Relaxed structures: Pb3CdSeTe3

One point defect at a time was put into Pb3CdSeTe3: Pb-on-Te antisite (site 1 of 2); Pb vacancy (site 2 of 2). The perfect cell has 32 atoms. Its lattice was held, and the atoms relaxed.

Pb3CdSeTe3 (Pmmm), relaxed in r2SCAN:
{"group": "Pmmm", "cell": {"a": 4.466, "b": 6.392, "c": 8.913}, "sites": [["Cd", "1g", 0, 0.5, 0.5], ["Pb", "1e", 0, 0.5, 0], ["Pb", "2s", 0.5, 0, 0.2403], ["Se", "1a", 0, 0, 0], ["Te", "1c", 0, 0, 0.5], ["Te", "2t", 0.5, 0.5, 0.266]]}

Pb3CdSeTe3 (Pmmm), relaxed in r2SCAN+rVV10:
{"group": "Pmmm", "cell": {"a": 4.439, "b": 6.347, "c": 8.854}, "sites": [["Cd", "1g", 0, 0.5, 0.5], ["Pb", "1e", 0, 0.5, 0], ["Pb", "2s", 0.5, 0, 0.2401], ["Se", "1a", 0, 0, 0], ["Te", "1c", 0, 0, 0.5], ["Te", "2t", 0.5, 0.5, 0.2661]]}

A neutral Pb-on-Te antisite (site 1 of 2) in Pb3CdSeTe3 (Pmmm), 32-atom cell, spin-polarized, relaxed in r2SCAN:
{"group": "Fmm2", "cell": {"a": 12.784, "b": 17.865, "c": 17.827}, "sites": [["Cd", "8c", 0, 0.1254, 0.6255], ["Cd", "8c", 0, 0.1329, 0.1243], ["Pb", "4a", 0, 0, 0.2266], ["Pb", "8b", 0.25, 0.25, 0.2556], ["Pb", "8b", 0.25, 0.25, 0.4921], ["Pb", "8c", 0, 0.1213, 0.3732], ["Pb", "8c", 0, 0.1247, 0.8783], ["Pb", "8d", 0.2478, 0, 0.7519], ["Pb", "8d", 0.2493, 0, 0.4953], ["Se", "16e", 0.2492, 0.125, 0.376], ["Te", "4a", 0, 0, 0.0114], ["Te", "4a", 0, 0, 0.5074], ["Te", "4a", 0, 0, 0.7461], ["Te", "8c", 0, 0.2486, 0.7475], ["Te", "8c", 0, 0.2497, 0.5073], ["Te", "16e", 0.237, 0.1255, 0.6256]]}

A neutral Pb-on-Te antisite (site 1 of 2) in Pb3CdSeTe3 (Pmmm), 32-atom cell, spin-polarized, relaxed in PBEsol:
{"group": "Fmm2", "cell": {"a": 12.61, "b": 17.643, "c": 17.566}, "sites": [["Cd", "8c", 0, 0.1254, 0.6272], ["Cd", "8c", 0, 0.1361, 0.123], ["Pb", "4a", 0, 0, 0.2227], ["Pb", "8b", 0.25, 0.25, 0.2551], ["Pb", "8b", 0.25, 0.25, 0.492], ["Pb", "8c", 0, 0.1183, 0.3718], ["Pb", "8c", 0, 0.1239, 0.8795], ["Pb", "8d", 0.2499, 0, 0.7531], ["Pb", "8d", 0.2499, 0, 0.4944], ["Se", "16e", 0.2497, 0.1255, 0.3758], ["Te", "4a", 0, 0, 0.014], ["Te", "4a", 0, 0, 0.51], ["Te", "4a", 0, 0, 0.7456], ["Te", "8c", 0, 0.2469, 0.5066], ["Te", "8c", 0, 0.2483, 0.7486], ["Te", "16e", 0.2395, 0.1251, 0.6254]]}

A neutral Pb-on-Te antisite (site 1 of 2) in Pb3CdSeTe3 (Pmmm), 32-atom cell, spin-polarized, relaxed in r2SCAN+rVV10:
{"group": "Fmm2", "cell": {"a": 12.694, "b": 17.756, "c": 17.707}, "sites": [["Cd", "8c", 0, 0.1253, 0.6254], ["Cd", "8c", 0, 0.1332, 0.1246], ["Pb", "4a", 0, 0, 0.2269], ["Pb", "8b", 0.25, 0.25, 0.256], ["Pb", "8b", 0.25, 0.25, 0.4925], ["Pb", "8c", 0, 0.1208, 0.3723], ["Pb", "8c", 0, 0.1243, 0.8786], ["Pb", "8d", 0.2487, 0, 0.7527], ["Pb", "8d", 0.2497, 0, 0.4957], ["Se", "16e", 0.2494, 0.1246, 0.3757], ["Te", "4a", 0, 0, 0.0119], ["Te", "4a", 0, 0, 0.5078], ["Te", "4a", 0, 0, 0.7453], ["Te", "8c", 0, 0.2477, 0.7472], ["Te", "8c", 0, 0.249, 0.507], ["Te", "16e", 0.2394, 0.1259, 0.6254]]}

A neutral Pb vacancy (site 2 of 2) in Pb3CdSeTe3 (Pmmm), 32-atom cell, spin-polarized, relaxed in r2SCAN:
{"group": "Fmm2", "cell": {"a": 12.784, "b": 17.865, "c": 17.827}, "sites": [["Cd", "16e", 0.247, 0.1239, 0.3753], ["Pb", "4a", 0, 0, 0.0018], ["Pb", "4a", 0, 0, 0.2429], ["Pb", "4a", 0, 0, 0.7412], ["Pb", "8c", 0, 0.2445, 0.2471], ["Pb", "8c", 0, 0.2475, 0.5049], ["Pb", "16e", 0.2417, 0.1238, 0.6228], ["Se", "8c", 0, 0.124, 0.1247], ["Se", "8c", 0, 0.132, 0.6303], ["Te", "8b", 0.25, 0.25, 0.2589], ["Te", "8b", 0.25, 0.25, 0.4918], ["Te", "8c", 0, 0.1215, 0.3784], ["Te", "8c", 0, 0.1245, 0.8746], ["Te", "8d", 0.2452, 0, 0.4908], ["Te", "8d", 0.2496, 0, 0.7567]]}

A neutral Pb vacancy (site 2 of 2) in Pb3CdSeTe3 (Pmmm), 32-atom cell, spin-polarized, relaxed in PBEsol (doubtful):
{"group": "Fmm2", "cell": {"a": 12.61, "b": 17.643, "c": 17.566}, "sites": [["Cd", "16e", 0.248, 0.1238, 0.3752], ["Pb", "4a", 0, 0, 0.0024], ["Pb", "4a", 0, 0, 0.2417], ["Pb", "4a", 0, 0, 0.7398], ["Pb", "8c", 0, 0.2443, 0.2485], ["Pb", "8c", 0, 0.2473, 0.5045], ["Pb", "16e", 0.2435, 0.1241, 0.6229], ["Se", "8c", 0, 0.1246, 0.124], ["Se", "8c", 0, 0.132, 0.6308], ["Te", "8b", 0.25, 0.25, 0.2588], ["Te", "8b", 0.25, 0.25, 0.4912], ["Te", "8c", 0, 0.1185, 0.3797], ["Te", "8c", 0, 0.1246, 0.8745], ["Te", "8d", 0.2421, 0, 0.4904], ["Te", "8d", 0.2496, 0, 0.7567]]}

A neutral Pb vacancy (site 2 of 2) in Pb3CdSeTe3 (Pmmm), 32-atom cell, spin-polarized, relaxed in r2SCAN+rVV10:
{"group": "Fmm2", "cell": {"a": 12.694, "b": 17.756, "c": 17.707}, "sites": [["Cd", "16e", 0.2475, 0.1239, 0.3754], ["Pb", "4a", 0, 0, 0.0023], ["Pb", "4a", 0, 0, 0.243], ["Pb", "4a", 0, 0, 0.74], ["Pb", "8c", 0, 0.2448, 0.2473], ["Pb", "8c", 0, 0.2475, 0.5048], ["Pb", "16e", 0.2426, 0.1237, 0.6229], ["Se", "8c", 0, 0.1242, 0.1245], ["Se", "8c", 0, 0.131, 0.6293], ["Te", "8b", 0.25, 0.25, 0.2588], ["Te", "8b", 0.25, 0.25, 0.4918], ["Te", "8c", 0, 0.1207, 0.379], ["Te", "8c", 0, 0.1245, 0.8746], ["Te", "8d", 0.2429, 0, 0.4911], ["Te", "8d", 0.2496, 0, 0.757]]}
